Relaxed structures: Mn3Co2Pt3Ni4

Shear strain was applied to Mn3Co2Pt3Ni4 between [100] and [010]. The strain is the decrease of the right angle between them, in hundredths of a radian. Indices refer to the conventional cell of the ordered crystal (P2/m). Only the atoms relaxed in the strained cells.

Mn3Co2Pt3Ni4 (P2/m), +1.12% shear strain between [100] and [010], spin-polarized, relaxed in PBEsol (VASP):
{"group": "P-1", "cell": {"a": 2.663, "b": 4.376, "c": 12.53, "alpha": 88.02, "beta": 89.98, "gamma": 89.36}, "sites": [["Co", "1e", 0.5, 0.5, 0], ["Co", "1h", 0.5, 0.5, 0.5], ["Mn", "1b", 0, 0, 0.5], ["Mn", "2i", 0, 0.66, 0.8354], ["Ni", "2i", 0.4997, 0.1679, 0.3325], ["Ni", "2i", 0.4999, 0.837, 0.1666], ["Pt", "1a", 0, 0, 0], ["Pt", "2i", 0.0005, 0.3325, 0.6661]]}

Mn3Co2Pt3Ni4 (P2/m), +2.25% shear strain between [100] and [010], spin-polarized, relaxed in PBEsol (VASP):
{"group": "P-1", "cell": {"a": 2.663, "b": 4.376, "c": 12.53, "alpha": 88.02, "beta": 89.96, "gamma": 88.71}, "sites": [["Co", "1e", 0.5, 0.5, 0], ["Co", "1h", 0.5, 0.5, 0.5], ["Mn", "1b", 0, 0, 0.5], ["Mn", "2i", 0, 0.6601, 0.8354], ["Ni", "2i", 0.4996, 0.168, 0.3325], ["Ni", "2i", 0.4998, 0.837, 0.1666], ["Pt", "1a", 0, 0, 0], ["Pt", "2i", 0.0009, 0.3325, 0.6661]]}

Mn3Co2Pt3Ni4 (P2/m), +3.38% shear strain between [100] and [010], spin-polarized, relaxed in PBEsol (VASP):
{"group": "P-1", "cell": {"a": 2.663, "b": 4.376, "c": 12.53, "alpha": 88.02, "beta": 89.93, "gamma": 88.06}, "sites": [["Co", "1e", 0.5, 0.5, 0], ["Co", "1h", 0.5, 0.5, 0.5], ["Mn", "1b", 0, 0, 0.5], ["Mn", "2i", 0, 0.66, 0.8354], ["Ni", "2i", 0.4995, 0.168, 0.3325], ["Ni", "2i", 0.4998, 0.837, 0.1666], ["Pt", "1a", 0, 0, 0], ["Pt", "2i", 0.0014, 0.3325, 0.6661]]}
